Relaxed structures: Ni3Au

Shear strain was applied to Ni3Au between [1-100] and [11-20]. The strain is the decrease of the right angle between them, in hundredths of a radian. Indices refer to the conventional cell of the ordered crystal (R-3m). On the cubic axes of the simpler crystal in which Ni and Au aren't told apart, [11-20] is of the type <110> and [1-100] is of the type <211>. Only the atoms relaxed in the strained cells.

Ni3Au (R-3m), +0.75% shear strain between [1-100] and [11-20], spin-polarized, relaxed in PBEsol (VASP):
{"group": "P-1", "cell": {"a": 2.629, "b": 2.638, "c": 8.352, "alpha": 80.95, "beta": 80.96, "gamma": 60.32}, "sites": [["Au", "1h", 0.5, 0.5, 0.5], ["Ni", "1a", 0, 0, 0], ["Ni", "2i", 0.2572, 0.2583, 0.2285]]}

Ni3Au (R-3m), +1.5% shear strain between [1-100] and [11-20], spin-polarized, relaxed in PBEsol (VASP):
{"group": "P-1", "cell": {"a": 2.621, "b": 2.638, "c": 8.351, "alpha": 80.99, "beta": 81.01, "gamma": 60.65}, "sites": [["Au", "1h", 0.5, 0.5, 0.5], ["Ni", "1a", 0, 0, 0], ["Ni", "2i", 0.2572, 0.2596, 0.2285]]}

Ni3Au (R-3m), +2.25% shear strain between [1-100] and [11-20], spin-polarized, relaxed in PBEsol (VASP):
{"group": "P-1", "cell": {"a": 2.612, "b": 2.638, "c": 8.35, "alpha": 81.03, "beta": 81.06, "gamma": 60.97}, "sites": [["Au", "1h", 0.5, 0.5, 0.5], ["Ni", "1a", 0, 0, 0], ["Ni", "2i", 0.2573, 0.2607, 0.2285]]}
